Relaxed structures: BiSnPS6

Biaxial strain was applied to BiSnPS6 in the (0001) plane. Positive strain is tensile. Indices refer to the conventional cell of the ordered crystal (R3). The atoms and the rest of the lattice relaxed, so that the only stress is the imposed one.

BiSnPS6 (R3), relaxed in r2SCAN+D3(BJ) (VASP):
{"group": "R3", "cell": {"a": 6.252, "c": 17.399}, "sites": [["Bi", "3a", 0, 0, 0.1581], ["P", "3a", 0, 0, 0.3577], ["S", "9b", 0.0171, 0.5914, 0.1014], ["S", "9b", 0.0551, 0.3584, 0.9469], ["Sn", "3a", 0, 0, 0.6734]]}

BiSnPS6 (R3), relaxed in rev-vdW-DF2 (VASP):
{"group": "R3", "cell": {"a": 6.302, "c": 17.181}, "sites": [["Bi", "3a", 0, 0, 0.155], ["P", "3a", 0, 0, 0.3585], ["S", "9b", 0.0156, 0.5849, 0.104], ["S", "9b", 0.0591, 0.3552, 0.9456], ["Sn", "3a", 0, 0, 0.6718]]}

BiSnPS6 (R3), -1.5% biaxial strain in the (0001) plane, relaxed in r2SCAN+D3(BJ) (VASP):
{"group": "R3", "cell": {"a": 6.158, "c": 17.747}, "sites": [["Bi", "3a", 0, 0, 0.8397], ["P", "3a", 0, 0, 0.6429], ["S", "9b", 0.0199, 0.387, 0.3853], ["S", "9b", 0.0887, 0.7394, 0.2335], ["Sn", "3a", 0, 0, 0.3272]]}

BiSnPS6 (R3), -1.5% biaxial strain in the (0001) plane, relaxed in rev-vdW-DF2 (VASP):
{"group": "R3", "cell": {"a": 6.207, "c": 17.544}, "sites": [["Bi", "3a", 0, 0, 0.8423], ["P", "3a", 0, 0, 0.642], ["S", "9b", 0.0165, 0.3907, 0.3864], ["S", "9b", 0.0942, 0.7469, 0.2311], ["Sn", "3a", 0, 0, 0.329]]}

BiSnPS6 (R3), +1.5% biaxial strain in the (0001) plane, relaxed in r2SCAN+D3(BJ) (VASP):
{"group": "R3", "cell": {"a": 6.345, "c": 17.092}, "sites": [["Bi", "3a", 0, 0, 0.844], ["P", "3a", 0, 0, 0.6419], ["S", "9b", 0.0265, 0.3031, 0.7209], ["S", "9b", 0.0948, 0.7431, 0.2305], ["Sn", "3a", 0, 0, 0.3258]]}

BiSnPS6 (R3), +1.5% biaxial strain in the (0001) plane, relaxed in rev-vdW-DF2 (VASP):
{"group": "R3", "cell": {"a": 6.396, "c": 16.855}, "sites": [["Bi", "3a", 0, 0, 0.1523], ["P", "3a", 0, 0, 0.3588], ["S", "9b", 0.0174, 0.5847, 0.1056], ["S", "9b", 0.061, 0.3607, 0.9444], ["Sn", "3a", 0, 0, 0.6729]]}

BiSnPS6 (R3), +3% biaxial strain in the (0001) plane, relaxed in r2SCAN+D3(BJ) (VASP):
{"group": "R3", "cell": {"a": 6.439, "c": 16.819}, "sites": [["Bi", "3a", 0, 0, 0.8462], ["P", "3a", 0, 0, 0.6417], ["S", "9b", 0.0231, 0.2978, 0.7219], ["S", "9b", 0.0964, 0.7431, 0.2292], ["Sn", "3a", 0, 0, 0.3246]]}

BiSnPS6 (R3), +3% biaxial strain in the (0001) plane, relaxed in rev-vdW-DF2 (VASP):
{"group": "R3", "cell": {"a": 6.491, "c": 16.577}, "sites": [["Bi", "3a", 0, 0, 0.1498], ["P", "3a", 0, 0, 0.3589], ["S", "9b", 0.0194, 0.5859, 0.1071], ["S", "9b", 0.0628, 0.3662, 0.9433], ["Sn", "3a", 0, 0, 0.6744]]}

BiSnPS6 (R3), +3% biaxial strain in the (0001) plane, other dimensions held, relaxed in r2SCAN+D3(BJ) (VASP):
{"group": "R3", "cell": {"a": 6.439, "c": 17.398}, "sites": [["Bi", "3a", 0, 0, 0.8417], ["P", "3a", 0, 0, 0.6429], ["S", "9b", 0.0185, 0.2959, 0.7203], ["S", "9b", 0.0908, 0.7365, 0.2323], ["Sn", "3a", 0, 0, 0.3235]]}

BiSnPS6 (R3), +3% biaxial strain in the (0001) plane, other dimensions held, relaxed in rev-vdW-DF2 (VASP):
{"group": "R3", "cell": {"a": 6.491, "c": 17.183}, "sites": [["Bi", "3a", 0, 0, 0.1552], ["P", "3a", 0, 0, 0.3577], ["S", "9b", 0.0203, 0.5914, 0.1036], ["S", "9b", 0.0602, 0.3676, 0.945], ["Sn", "3a", 0, 0, 0.6753]]}
